EuSm2Se4 (I-42d)

The starting structure is Materials Project mp-1173299.

VASP relaxed the atoms and the lattice in PBE+U, with PBE PAW potentials (Se, Sm_3, Eu), a 520 eV cutoff, Gaussian smearing of 0.05 eV, U = 6 eV on Eu f and 4×4×4 k-points along the computed cell's own vectors. The spins are collinear and spin–orbit coupling is left out, so no moment has an orbital part. An atom's moment is the part within a sphere round it, so the atoms' moments needn't add up to the cell's. In a test, a search of spin orders like the one below ended with antiparallel spins for three in four known antiferromagnets, and with parallel ones for seven in eight ferromagnets.

Computing times, on virtual CPUs of a shared server
Method | k-points | Work | Runs | Total CPU time
PBE+U (VASP) | 4×4×4 | 1 cell of 14 atoms, relaxed | 5 | 5.4 h
A total includes any relaxation, mostly from another method's geometry, and further runs for band edges, spin states, other properties or references, whose cells and meshes can differ.

The 4f electrons of Sm are frozen in the core, as in Sm³⁺, so no computed moment includes theirs. By Hund's rules the free ion has 0.71 μB, from spin and orbit together, and a crystal's field can lower that. The PBE+U formation energy is against the pure elements, each relaxed by the same method. It includes the fitted corrections of Wang et al. (2021) that the Materials Project uses: −0.472 eV for each Se. In a test on known compounds, such values lay typically 0.05 eV per atom from measured enthalpies, and over 0.18 in one case of ten. It doesn't show whether the crystal is stable against other compounds.

The crystal is tetragonal, I-42d (No. 122), with a = 8.976 Å, c = 8.948 Å. These and the sites are of the conventional cell, and the computed one has 14 atoms.

Element | Site | Position | Spin moment in PBE+U, without the 4f electrons of Sm (μB)
Se | 16e | 0.3267, 0.0754, 0.0585 | −0.01
Sm | 8d | 1/4, 0.1260, 0.3750 | 0.00
Eu | 4a | 0, 0, 0 | 6.72

Property | Method and value
Net spin moment of the 14-atom cell, without the 4f electrons of Sm | PBE+U gives 14.00 μB
Formation energy | PBE+U gives −2.196 eV/atom
Volume | PBE+U gives 25.75 Å³ per atom

In PBE+U the state given has parallel spins, and a gap at the computed k-points. Its spins started with sizes of 7 μB on Eu. The crystal was first relaxed from a start with parallel spins, and two other patterns of signs were then tried at that geometry. The first state is the one given. The nearest other had antiparallel spins that cancel, and lay within 1 meV per atom of Eu of it, above or below. So small a difference leaves the true order open. The relaxation kept the symmetry of the atoms and their starting spins. Any distortions of under 0.02 Å were then averaged out.